Computed properties of ZrV2Si6 (C222)

ZrV2Si6 was modelled from ZrTa2Si6 (C222; itself made from TaSi2 by substitution) by replacing Ta by V.

Method
Structure relaxed by r2SCAN in the program VASP. Relaxed separately: PBE (GPAW) and the machine-learned potential MACE-MPA-0.

Computing times, on virtual CPUs of a shared server
Method | k-points | One run
r2SCAN (VASP) | 7×7×4 | not given
r2SCAN (GPAW) | 7×7×4 | 2.7 min on 8 CPUs
PBE (GPAW) | 7×7×4 | 3.1 min on 2 CPUs
MS2 (VASP) | 7×7×4 | not given
MACE-MPA-0 | n/a | under 1 s on 1 CPU
One run is the wall time to compute the 9-atom cell from scratch, at fixed geometry with those k-points, plus any analysis of its bands, orbitals and charges, which differs between methods.

The density of states is a broadened average over interpolated bands, and can be 20% or more from the value at the Fermi level itself.

Structure
data_ZrV2Si6
_symmetry_space_group_name_H-M 'C222'
_symmetry_Int_Tables_number 21
_cell_length_a 4.758
_cell_length_b 8.114
_cell_length_c 6.487
_cell_angle_alpha 90
_cell_angle_beta 90
_cell_angle_gamma 90
loop_
_atom_site_label
_atom_site_fract_x
_atom_site_fract_y
_atom_site_fract_z
Si1 0 0.1579 0
Si2 0.2371 0.0863 0.3438
Zr1 0 0.5 0
V1 0.25 0.25 0.6684

Stability
At 0 K, MACE-MPA-0 finds no imaginary vibration in a supercell of 72 atoms.

Properties
Formation energy (eV/atom): r2SCAN gives −0.401, PBE gives −0.445, MACE-MPA-0 gives −0.429
Volume per atom (Å³): r2SCAN gives 13.91, PBE gives 14.18, MACE-MPA-0 gives 13.90
Bulk modulus (GPa): MACE-MPA-0 gives 170
Density of states within 0.4 eV of E_F (states/eV per atom): r2SCAN gives 0.32, PBE gives 0.37

It has no band gap in r2SCAN, and the states at the Fermi level are mainly V d.